TiV2NbO8 (Pmmm)

This crystal was modelled from TiW2NbO8 (Pmmm; itself made from TiO2 by substitution) by replacing W by V.

Structure relaxed by PBEsol in the program Quantum ESPRESSO. Also run on that structure: PBE+U (VASP; U = 3 eV on Ti d, U = 3.1 eV on V d). Relaxed separately: the machine-learned potential SevenNet-l3i5.

Computing times, on virtual CPUs of a shared server
Method | k-points | One run
PBEsol (Quantum ESPRESSO) | 11×5×5 | 5.2 min on 16 CPUs
PBE+U (VASP) | 11×5×5 | not given
SevenNet-l3i5 | n/a | 1.5 s on 1 CPU
One run is the wall time to compute the 12-atom cell from scratch, at fixed geometry with those k-points, plus any analysis of its bands, orbitals and charges, which differs between methods.

The density of states is a broadened average over interpolated bands, and can be 20% or more from the value at the Fermi level itself. PBEsol often misses the gap of magnetic compounds like this one. The spins were started parallel, and another order may lie lower.

The crystal is orthorhombic, Pmmm (No. 47), with a = 2.924 Å, b = 6.503 Å, c = 6.555 Å. Its sites are O 2o (1/2, 0.302, 0), 2r (0, 1/2, 0.302), 2p (1/2, 0.196, 1/2), 2q (0, 0, 0.202); Ti 1c (0, 0, 1/2); Nb 1b (1/2, 0, 0); V 1e (0, 1/2, 0), 1h (1/2, 1/2, 1/2).

At 0 K, SevenNet-l3i5 finds it unstable, with imaginary vibration at the zone centre (down to 174i cm⁻¹).

Property | PBEsol | PBE+U | SevenNet-l3i5
Formation energy (eV/atom) | −2.656 | n/a | n/a
Spin moment per atom (μB) | 0.23 | 0.23 | n/a
Volume per atom (Å³) | 10.39 | n/a | 11.12
Density of states within 0.4 eV of E_F (states/eV per atom) | 0.46 | 0.22 | n/a

It has no band gap in PBEsol, and the states at the Fermi level are mainly V d.